Monoclinic Li6AsPO8 from first principles

This crystal was derived from Li3VO4 (Pmn21) by replacing V by P, then replacing 50% of the P by As in an ordered pattern.

Structure relaxed by PBE in the program VASP. Also run on that structure: the hybrid HSE06@PBE (GPAW). Relaxed separately: the machine-learned potential MACE-MPA-0+D3(BJ).

Computing times, on virtual CPUs of a shared server
Method | k-points | One run
PBE (VASP) | 4×5×5 | not given
LAK (VASP) | 4×5×5 | not given
HSE06@PBE (GPAW) | 3×3×3 | 2.2 min on 4 CPUs
MACE-MPA-0+D3(BJ) | n/a | 1 s on 1 CPU
One run is the wall time to compute the 16-atom cell from scratch, at fixed geometry with those k-points, plus any analysis of its bands, orbitals and charges, which differs between methods.

The formation energy's elemental references include orthorhombic P.

The crystal is monoclinic (Pm). Its primitive cell in fractional coordinates:
a, b, c = 6.253, 5.359, 4.956 Å; α, β, γ = 90.19°, 90°, 90°
Li 0.2563 0.6738 0.0077
Li 0.2609 0.3305 0.5074
Li 0.7391 0.3305 0.5074
Li 0.7437 0.6738 0.0077
Li 0.5 0.153 0.01
Li 0 0.8347 0.505
O 0.2272 0.3234 0.1103
O 0 0.1824 0.6494
O 0.7728 0.3234 0.1103
O 0.2957 0.6893 0.6079
O 0.7043 0.6893 0.6079
O 0.5 0.1027 0.6078
O 0 0.8678 0.1033
O 0.5 0.8245 0.1889
As 0 0.1737 0.997
P 0.5 0.8272 0.5037

Li has 4 O at 1.94 to 2.07 Å; As has 4 O at 1.72 Å; P has 4 O at 1.56 Å.

Property | Method and value
Band gap (eV) | PBE gives 4.48, HSE06@PBE gives 6.39
Formation energy (eV/atom) | PBE gives −2.189, MACE-MPA-0+D3(BJ) gives −2.371
Volume per atom (Å³) | PBE gives 10.38, MACE-MPA-0+D3(BJ) gives 10.15
Bulk modulus (GPa) | MACE-MPA-0+D3(BJ) gives 77
Harmonic-mean electron mass (m_e) | PBE gives 0.779

In PBE the gap is indirect; the valence edge is mainly O p.

At 0 K, MACE-MPA-0+D3(BJ) finds no imaginary vibration in a supercell of 64 atoms.